Tetragonal In2Al5P7 from first principles

This crystal was derived from In2Al5As7 (I-4m2; itself made from AlAs by substitution) by replacing As by P.

We optimised the atoms and lattice with plane-wave PBEsol in VASP, keeping the symmetry. For comparison we relaxed it with the machine-learned potential SevenNet-l3i5.

Computing times, on virtual CPUs of a shared server
Method | k-points | One run
PBEsol (VASP) | 6×6×6 | 2.4 min on 2 CPUs
SevenNet-l3i5 | n/a | under 1 s on 1 CPU
One run is the wall time to compute the 14-atom cell from scratch, at fixed geometry with those k-points, plus any analysis of its bands, orbitals and charges, which differs between methods.

The formation energy's elemental references include orthorhombic P.

The crystal is tetragonal (I-4m2). Its primitive cell in fractional coordinates:
a, b, c = 3.949, 3.949, 19.726 Å; α, β, γ = 95.75°, 95.75°, 90°
Al 0.2842 0.2842 0.5685
Al 0.8527 0.8527 0.7054
Al 0 0 0
Al 0.1473 0.1473 0.2946
Al 0.7158 0.7158 0.4315
P 0.8185 0.3185 0.6369
P 0.3864 0.8864 0.7728
P 0.9663 0.4663 0.9326
P 0.5337 0.0337 0.0674
P 0.1136 0.6136 0.2272
P 0.6815 0.1815 0.3631
P 0.25 0.75 0.5
In 0.4263 0.4263 0.8527
In 0.5737 0.5737 0.1473

Al has 4 P at 2.37 to 2.38 Å; In has 4 P at 2.52 Å.

Property | Method and value
Band gap (eV) | PBEsol gives 1.31
Formation energy (eV/atom) | PBEsol gives −0.456, SevenNet-l3i5 gives −0.520
Volume per atom (Å³) | PBEsol gives 21.76, SevenNet-l3i5 gives 22.35
Bulk modulus (GPa) | SevenNet-l3i5 gives 72
Harmonic-mean electron mass (m_e) | PBEsol gives 0.360
Harmonic-mean hole mass (m_e) | PBEsol gives 0.31

In PBEsol the gap is direct; the valence edge is mainly P p; the conduction edge is mainly Al p and P s.

At 0 K, SevenNet-l3i5 finds no imaginary vibration in a supercell of 56 atoms.